Relaxed structures: SnSiO4

One point defect at a time was put into strained SnSiO4: Sn vacancy; Si-on-Sn antisite. The perfect cell has 24 atoms. Its lattice was held, and the atoms relaxed.

SnSiO4 (Cmmm), under -1.5% of biaxial strain in the (010) plane ({110} on the underlying tetragonal axes), relaxed in PBEsol (VASP):
{"group": "Cmmm", "cell": {"a": 6.181, "b": 6.46, "c": 2.912}, "sites": [["O", "4g", 0.2197, 0.5, 0], ["O", "4j", 0, 0.1773, 0.5], ["Si", "2a", 0, 0, 0], ["Sn", "2c", 0, 0.5, 0.5]]}

A neutral Sn vacancy in SnSiO4 (Cmmm), under -1.5% of biaxial strain in the (010) plane ({110} on the underlying tetragonal axes), 24-atom cell, spin-polarized, relaxed in PBEsol (VASP):
{"group": "Immm", "cell": {"a": 6.181, "b": 6.46, "c": 11.648}, "sites": [["O", "4g", 0, 0.1799, 0], ["O", "4h", 0, 0.1577, 0.5], ["O", "8l", 0, 0.1784, 0.2511], ["O", "8m", 0.216, 0.5, 0.1304], ["O", "8m", 0.2293, 0.5, 0.3854], ["Si", "4i", 0, 0, 0.1231], ["Si", "4i", 0, 0, 0.3685], ["Sn", "2d", 0, 0.5, 0], ["Sn", "4j", 0, 0.5, 0.2689]]}

A neutral Si-on-Sn antisite in SnSiO4 (Cmmm), under -1.5% of biaxial strain in the (010) plane ({110} on the underlying tetragonal axes), 24-atom cell, relaxed in PBEsol (VASP):
{"group": "Imm2", "cell": {"a": 6.181, "b": 11.648, "c": 6.46}, "sites": [["O", "2a", 0, 0, 0.1768], ["O", "2a", 0, 0, 0.8199], ["O", "2b", 0, 0.5, 0.1699], ["O", "2b", 0, 0.5, 0.8041], ["O", "4d", 0, 0.2419, 0.8225], ["O", "4d", 0, 0.2455, 0.1728], ["O", "8e", 0.2003, 0.3914, 0.5017], ["O", "8e", 0.2192, 0.1276, 0.4927], ["Si", "2b", 0, 0.5, 0.5314], ["Si", "4d", 0, 0.12, 0.9981], ["Si", "4d", 0, 0.3759, 0.0022], ["Sn", "2a", 0, 0, 0.4994], ["Sn", "4d", 0, 0.256, 0.4967]]}
